Relaxed structures: MnPd

In MnPd, every Pd atom was replaced by Ni, Ga or Au. Each began in the structure of MnPd, and the atoms and the lattice relaxed within its symmetry.

MnPd (P4/mmm), spin-polarized, relaxed in r2SCAN+rVV10 (our DFT code):
{"group": "P4/mmm", "cell": {"a": 2.874, "c": 3.55}, "sites": [["Mn", "1a", 0, 0, 0], ["Pd", "1d", 0.5, 0.5, 0.5]]}

MnGa (P4/mmm), spin-polarized, not the ground state, relaxed in PBEsol (VASP):
{"group": "P4/mmm", "cell": {"a": 2.786, "c": 3.299}, "sites": [["Ga", "1d", 0.5, 0.5, 0.5], ["Mn", "1a", 0, 0, 0]]}

MnAu (Pm-3m), spin-polarized, relaxed in r2SCAN+rVV10 (our DFT code) (doubtful: the cell's symmetry or starting geometry may have kept it from a lower structure):
{"group": "Pm-3m", "cell": {"a": 3.187}, "sites": [["Au", "1b", 0.5, 0.5, 0.5], ["Mn", "1a", 0, 0, 0]]}

MnAu (P4/mmm), held on the lattice of MnPd, spin-polarized, relaxed in PBEsol (VASP) (doubtful):
{"group": "P4/mmm", "cell": {"a": 2.773, "c": 3.627}, "sites": [["Au", "1d", 0.5, 0.5, 0.5], ["Mn", "1a", 0, 0, 0]]}

MnAu (P4/mmm), held on the lattice of MnPd, spin-polarized, relaxed in LDA (GPAW):
{"group": "P4/mmm", "cell": {"a": 2.697, "c": 3.644}, "sites": [["Au", "1d", 0.5, 0.5, 0.5], ["Mn", "1a", 0, 0, 0]]}

MnAu (P4/mmm), held on the lattice of MnPd, spin-polarized, relaxed in r2SCAN+rVV10 (our DFT code):
{"group": "P4/mmm", "cell": {"a": 2.874, "c": 3.55}, "sites": [["Au", "1d", 0.5, 0.5, 0.5], ["Mn", "1a", 0, 0, 0]]}
